Crystal record: YIn4N5 (C2/m)

YIn4N5 was derived from YSc4N5 (C2/m; itself made from ScN by substitution) by replacing Sc by In.

Method
r2SCAN: meta-GGA DFT (our DFT code), gave the structure
r2SCANh: hybrid DFT (our DFT code), at the r2SCAN geometry
PBEsol: plane-wave DFT (our DFT code), relaxed for itself

Computing times, on virtual CPUs of a shared Intel Xeon (Granite Rapids) server
Method | k-points | One run
r2SCAN (our DFT code) | 8×8×8 | 3.4 min on 2 CPUs
r2SCAN (VASP) | 8×8×8 | not given
PBEsol (our DFT code) | 8×8×8 | 3.2 min on 1 CPU
r2SCAN+D3(BJ) (our DFT code) | 8×8×8 | 3.4 min on 1 CPU
r2SCANh (our DFT code) | 5×5×5 | 2 min on 12 CPUs
One run is the wall time to compute the 10-atom cell from scratch, at fixed geometry with those k-points, plus any analysis of its bands, orbitals and charges, which differs between methods.

Structure
{"space_group": "C2/m (No. 12)", "abc_angstrom": [10.996, 3.349, 8.123], "angles": [90, 119.4, 90], "sites": [["N", "4i", 0.2954, 0, 0.6946], ["N", "4i", 0.1012, 0, 0.8956], ["N", "2d", 0, 0.5, 0.5], ["In", "4i", 0.3037, 0, 0.2026], ["In", "4i", 0.1023, 0, 0.4052], ["Y", "2b", 0, 0.5, 0]]}

Y has 6 N at 2.38 to 2.40 Å; In has 6 N at 2.27 to 2.39 Å.

Properties
Band gap (eV): r2SCAN gives 0.84, r2SCANh gives 1.40, PBEsol gives 0.44
Formation energy (eV/atom): r2SCAN gives −0.346, PBEsol gives −0.245
Volume per atom (Å³): r2SCAN gives 13.03, PBEsol gives 12.91
Bulk modulus (GPa): PBEsol gives 173
Harmonic-mean electron mass (m_e): r2SCAN gives 0.114, PBEsol gives 0.094
Harmonic-mean hole mass (m_e): r2SCAN gives 0.51, PBEsol gives 0.48

In r2SCAN the gap is indirect; the valence edge is mainly N p; the conduction edge is mainly N s and In s.

Stability
At 0 K, r2SCAN finds no imaginary vibration at the zone centre.